Relaxed structures: C5H8Te3

Hydrostatic pressure was applied to C5H8Te3. The atoms and the lattice relaxed at each pressure.

C5H8Te3 (C2/c), relaxed in r2SCAN+D3(BJ) (our DFT code):
{"group": "C2/c", "cell": {"a": 11.683, "b": 8.556, "c": 9.861, "beta": 102.36}, "sites": [["C", "4e", 0, 0.492, 0.25], ["C", "8f", 0.0622, 0.1631, 0.7933], ["C", "8f", 0.1558, 0.1399, 0.71], ["H", "8f", 0.0685, 0.0724, 0.8731], ["H", "8f", 0.139, 0.0309, 0.651], ["H", "8f", 0.1567, 0.2346, 0.636], ["H", "8f", 0.243, 0.1316, 0.7763], ["Te", "4e", 0, 0.2552, 0.25], ["Te", "8f", 0.092, 0.3798, 0.9141]]}

C5H8Te3 (C2/c), relaxed in r2SCAN+rVV10 (our DFT code):
{"group": "C2/c", "cell": {"a": 11.657, "b": 8.548, "c": 9.839, "beta": 102.21}, "sites": [["C", "4e", 0, 0.4913, 0.25], ["C", "8f", 0.0621, 0.1638, 0.7936], ["C", "8f", 0.1567, 0.1416, 0.7106], ["H", "8f", 0.0682, 0.0727, 0.8734], ["H", "8f", 0.1398, 0.0332, 0.6501], ["H", "8f", 0.1586, 0.2375, 0.6377], ["H", "8f", 0.2437, 0.132, 0.7777], ["Te", "4e", 0, 0.2542, 0.25], ["Te", "8f", 0.0912, 0.3806, 0.9149]]}

C5H8Te3 (C2/c), at 2 GPa, relaxed in HSE06+D3 (VASP):
{"group": "C2/c", "cell": {"a": 11.211, "b": 8.3, "c": 9.317, "beta": 104.14}, "sites": [["C", "4e", 0, 0.4875, 0.25], ["C", "8f", 0.0669, 0.1624, 0.7921], ["C", "8f", 0.1556, 0.1415, 0.6951], ["H", "8f", 0.0805, 0.0678, 0.8767], ["H", "8f", 0.133, 0.0308, 0.6303], ["H", "8f", 0.1511, 0.2408, 0.6171], ["H", "8f", 0.2497, 0.3687, 0.2404], ["Te", "4e", 0, 0.2456, 0.25], ["Te", "8f", 0.1037, 0.3818, 0.9203]]}

C5H8Te3 (C2/c), at 2 GPa, relaxed in rVV10 (our DFT code):
{"group": "C2/c", "cell": {"a": 11.164, "b": 8.369, "c": 9.271, "beta": 104.49}, "sites": [["C", "4e", 0, 0.4907, 0.25], ["C", "8f", 0.0681, 0.156, 0.7911], ["C", "8f", 0.1555, 0.1362, 0.6906], ["H", "8f", 0.0842, 0.0623, 0.8773], ["H", "8f", 0.1312, 0.026, 0.6246], ["H", "8f", 0.1495, 0.2357, 0.6118], ["H", "8f", 0.248, 0.3745, 0.2459], ["Te", "4e", 0, 0.2459, 0.25], ["Te", "8f", 0.1088, 0.3782, 0.9239]]}

C5H8Te3 (C2/c), at 2 GPa, relaxed in r2SCAN+D3(BJ) (our DFT code):
{"group": "C2/c", "cell": {"a": 11.129, "b": 8.304, "c": 9.266, "beta": 104.55}, "sites": [["C", "4e", 0, 0.4889, 0.25], ["C", "8f", 0.0679, 0.1601, 0.7914], ["C", "8f", 0.1554, 0.1399, 0.692], ["H", "8f", 0.0827, 0.0655, 0.8762], ["H", "8f", 0.1309, 0.03, 0.6261], ["H", "8f", 0.1498, 0.2398, 0.6142], ["H", "8f", 0.2487, 0.3712, 0.2445], ["Te", "4e", 0, 0.2451, 0.25], ["Te", "8f", 0.1074, 0.3809, 0.9217]]}

C5H8Te3 (C2/c), at 2 GPa, relaxed in r2SCAN+rVV10 (our DFT code):
{"group": "C2/c", "cell": {"a": 11.12, "b": 8.303, "c": 9.252, "beta": 104.55}, "sites": [["C", "4e", 0, 0.4886, 0.25], ["C", "8f", 0.068, 0.1601, 0.7915], ["C", "8f", 0.1556, 0.1401, 0.6919], ["H", "8f", 0.0828, 0.0654, 0.8766], ["H", "8f", 0.1311, 0.0302, 0.6255], ["H", "8f", 0.15, 0.2402, 0.614], ["H", "8f", 0.2483, 0.3713, 0.2444], ["Te", "4e", 0, 0.2445, 0.25], ["Te", "8f", 0.1076, 0.3809, 0.9221]]}

C5H8Te3 (C2/c), at 4 GPa, relaxed in HSE06+D3 (VASP):
{"group": "C2/c", "cell": {"a": 10.875, "b": 8.15, "c": 8.965, "beta": 104.14}, "sites": [["C", "4e", 0, 0.4892, 0.25], ["C", "8f", 0.0691, 0.158, 0.7916], ["C", "8f", 0.1571, 0.1394, 0.6869], ["H", "8f", 0.0855, 0.0608, 0.8784], ["H", "8f", 0.1307, 0.0293, 0.6168], ["H", "8f", 0.1521, 0.243, 0.6087], ["H", "8f", 0.2448, 0.3743, 0.2494], ["Te", "4e", 0, 0.2421, 0.25], ["Te", "8f", 0.1087, 0.3799, 0.9251]]}

C5H8Te3 (C2/c), at 4 GPa, relaxed in rVV10 (our DFT code):
{"group": "C2/c", "cell": {"a": 10.889, "b": 8.243, "c": 8.984, "beta": 104.29}, "sites": [["C", "4e", 0, 0.4904, 0.25], ["C", "8f", 0.0699, 0.1546, 0.7904], ["C", "8f", 0.1566, 0.1368, 0.6831], ["H", "8f", 0.0883, 0.0586, 0.8783], ["H", "8f", 0.1295, 0.027, 0.6127], ["H", "8f", 0.1501, 0.2398, 0.6041], ["H", "8f", 0.2443, 0.3764, 0.2543], ["Te", "4e", 0, 0.2417, 0.25], ["Te", "8f", 0.1128, 0.3782, 0.9278]]}

C5H8Te3 (C2/c), at 4 GPa, relaxed in r2SCAN+D3(BJ) (our DFT code):
{"group": "C2/c", "cell": {"a": 10.84, "b": 8.165, "c": 8.947, "beta": 104.25}, "sites": [["C", "4e", 0, 0.4905, 0.25], ["C", "8f", 0.0696, 0.1562, 0.7911], ["C", "8f", 0.1567, 0.1383, 0.6846], ["H", "8f", 0.0867, 0.0591, 0.8778], ["H", "8f", 0.1292, 0.0291, 0.6137], ["H", "8f", 0.1509, 0.2423, 0.6068], ["H", "8f", 0.2447, 0.3759, 0.2525], ["Te", "4e", 0, 0.243, 0.25], ["Te", "8f", 0.1109, 0.3783, 0.9264]]}

C5H8Te3 (C2/c), at 4 GPa, relaxed in r2SCAN+rVV10 (our DFT code):
{"group": "C2/c", "cell": {"a": 10.838, "b": 8.169, "c": 8.948, "beta": 104.29}, "sites": [["C", "4e", 0, 0.4901, 0.25], ["C", "8f", 0.0697, 0.1567, 0.7911], ["C", "8f", 0.1569, 0.1392, 0.6846], ["H", "8f", 0.087, 0.0595, 0.878], ["H", "8f", 0.1288, 0.0305, 0.6127], ["H", "8f", 0.1516, 0.2439, 0.6075], ["H", "8f", 0.2445, 0.3762, 0.2526], ["Te", "4e", 0, 0.2422, 0.25], ["Te", "8f", 0.111, 0.379, 0.9268]]}

C5H8Te3 (C2/c), at 6 GPa, relaxed in HSE06+D3 (VASP):
{"group": "C2/c", "cell": {"a": 10.639, "b": 8.059, "c": 8.66, "beta": 103.23}, "sites": [["C", "4e", 0, 0.4934, 0.25], ["C", "8f", 0.0703, 0.1536, 0.7913], ["C", "8f", 0.1591, 0.1372, 0.6805], ["H", "8f", 0.0876, 0.0545, 0.8798], ["H", "8f", 0.1306, 0.0285, 0.6055], ["H", "8f", 0.1556, 0.2444, 0.6029], ["H", "8f", 0.2415, 0.3803, 0.2559], ["Te", "4e", 0, 0.2425, 0.25], ["Te", "8f", 0.1112, 0.3759, 0.9291]]}

C5H8Te3 (C2/c), at 6 GPa, relaxed in rVV10 (our DFT code):
{"group": "C2/c", "cell": {"a": 10.683, "b": 8.147, "c": 8.779, "beta": 103.9}, "sites": [["C", "4e", 0, 0.4908, 0.25], ["C", "8f", 0.071, 0.1534, 0.7898], ["C", "8f", 0.1577, 0.138, 0.6777], ["H", "8f", 0.0911, 0.0556, 0.8786], ["H", "8f", 0.1283, 0.0293, 0.6032], ["H", "8f", 0.1515, 0.2444, 0.5996], ["H", "8f", 0.2415, 0.3779, 0.2607], ["Te", "4e", 0, 0.2394, 0.25], ["Te", "8f", 0.1149, 0.3775, 0.9308]]}

C5H8Te3 (C2/c), at 6 GPa, relaxed in r2SCAN+D3(BJ) (our DFT code):
{"group": "C2/c", "cell": {"a": 10.609, "b": 8.067, "c": 8.722, "beta": 103.59}, "sites": [["C", "4e", 0, 0.4941, 0.25], ["C", "8f", 0.0708, 0.1522, 0.7907], ["C", "8f", 0.1586, 0.137, 0.6793], ["H", "8f", 0.0892, 0.053, 0.8782], ["H", "8f", 0.1284, 0.0297, 0.6033], ["H", "8f", 0.1545, 0.2451, 0.6035], ["H", "8f", 0.2414, 0.3816, 0.2586], ["Te", "4e", 0, 0.2434, 0.25], ["Te", "8f", 0.112, 0.3749, 0.9303]]}

C5H8Te3 (C2/c), at 6 GPa, relaxed in r2SCAN+rVV10 (our DFT code):
{"group": "C2/c", "cell": {"a": 10.591, "b": 8.063, "c": 8.749, "beta": 103.74}, "sites": [["C", "4e", 0, 0.494, 0.25], ["C", "8f", 0.0709, 0.1523, 0.7911], ["C", "8f", 0.1595, 0.1373, 0.6807], ["H", "8f", 0.0892, 0.0527, 0.8783], ["H", "8f", 0.1251, 0.0354, 0.5989], ["H", "8f", 0.1614, 0.2489, 0.6109], ["H", "8f", 0.2417, 0.3908, 0.2566], ["Te", "4e", 0, 0.2427, 0.25], ["Te", "8f", 0.1113, 0.375, 0.9312]]}
